KLi2AuO2 (Ama2)

KLi2AuO2 was derived from KLi2AuO2 (I4mm; itself made from KNa2CuO2 by substitution) by rearranging the Li and Au atoms into a pattern of space group Ama2.

PBE: plane-wave DFT (Quantum ESPRESSO), gave the structure
MACE-MPA-0: machine-learned potential, relaxed for itself
r2SCAN: meta-GGA DFT (VASP), at the PBE geometry

Computing times, on virtual CPUs of a shared server
Method | k-points | One run
PBE (Quantum ESPRESSO) | 5×5×5 | 85 s on 6 CPUs
r2SCAN (VASP) | 5×5×5 | not given
MACE-MPA-0 | n/a | under 1 s on 1 CPU
One run is the wall time to compute the 12-atom cell from scratch, at fixed geometry with those k-points, plus any analysis of its bands, orbitals and charges, which differs between methods.

A machine-learned potential finds that this structure, once disturbed, distorts and gains at least 78 meV per atom.

{"space_group": "Ama2 (No. 40)", "abc_angstrom": [5.782, 5.583, 11.874], "angles": [90, 90, 90], "sites": [["Li", "4a", 0, 0, 0.5258], ["Au", "4a", 0, 0, 0.919], ["O", "4b", 0.25, 0.1649, 0.6127], ["O", "4b", 0.75, 0.2339, 0.4161], ["K", "4b", 0.25, 0.1739, 0.1616], ["Li", "4b", 0.25, 0.1787, 0.7598]]}

Property | PBE | MACE-MPA-0 | r2SCAN
Band gap (eV) | 1.57 | n/a | 1.86
Formation energy (eV/atom) | −1.088 | −1.187 | n/a
Volume per atom (Å³) | 15.97 | 15.60 | n/a
Bulk modulus (GPa) | n/a | 27 | n/a

In PBE the gap is indirect; the valence edge is mainly Au d and O p.

At 0 K, MACE-MPA-0 finds no imaginary vibration at the zone centre. In PBE another ordering, of space group I4mm, lies 160 meV/atom lower.